Monoclinic Ca3In2As4 from first principles

This crystal was modelled from Sr3In2As4 (C2/m) by replacing Sr by Ca.

Method
VASP relaxed the cell in HSE06, with PBE PAW potentials (Ca_sv, As, In_d), a 450 eV cutoff, Gaussian smearing of 0.02 eV, 25% exact exchange screened at 0.2 1/Å, and energies, forces and stresses corrected to twice the k-points along each axis by r2SCAN's change. A copy was also relaxed with r2SCAN (VASP) and the machine-learned potential PET-OMat-S.

Computing times, on virtual CPUs of a shared Intel Xeon server
Method | k-points | One run
HSE06 (VASP) | 3×3×3 | 8 min on 8 CPUs
r2SCAN (VASP) | 6×6×6 | 4.5 min on 4 CPUs
MS1 (VASP) | 6×6×6 | 9.2 min on 2 CPUs
M06-2X (VASP) | 3×3×3 | 5.1 min on 16 CPUs
PET-OMat-S | n/a | under 1 s on 1 CPU
One run is the wall time to compute the 9-atom cell from scratch, at fixed geometry with those k-points, plus any analysis of its bands, orbitals and charges, which differs between methods. Semilocal runs correct the energies, forces and stresses of HSE06 (VASP) for a coarse k-mesh, and a single run's time leaves them out.

The HSE06 k-mesh is coarse, which can put its gap about 0.1 eV off.

Structure
The crystal is monoclinic (C2/m). Its primitive cell in POSCAR format:
Ca3In2As4
1.0
0 -4.2261 0
-7.1128 2.1131 0.1912
0.1036 2.1131 -8.4494
As Ca In
4 3 2
Direct
0.9159 0.1825 0.6494
0.0841 0.8175 0.3506
0.6939 0.2792 0.1086
0.3061 0.7208 0.8914
0 0 0
0.625 0.4486 0.8013
0.375 0.5514 0.1987
0.7025 0.0602 0.3448
0.2975 0.9398 0.6552

Stability
At 0 K, PET-OMat-S finds no imaginary vibration in a supercell of 18 atoms.

Properties
Method | Band gap (eV) | Formation energy (eV/atom) | Volume per atom (Å³) | Bulk modulus (GPa)
HSE06 | 1.09 | −0.915 | 28.21 | n/a
r2SCAN | 0.70 | −0.981 | 28.13 | n/a
PET-OMat-S | n/a | −0.780 | 28.69 | 34

In HSE06 the gap is indirect; the valence edge is mainly As p. M06-2X typically makes a semiconductor's gap 2.3 eV too wide. The hybrid M06-2X in the program VASP disagrees on the band gap, giving 3.11 eV. PBEsol in the program VASP disagrees on the band gap, giving 0.30 eV.

Experiment
A sample of this composition has been made, with a cell that fits Pnnm (Cordier et al., 1986).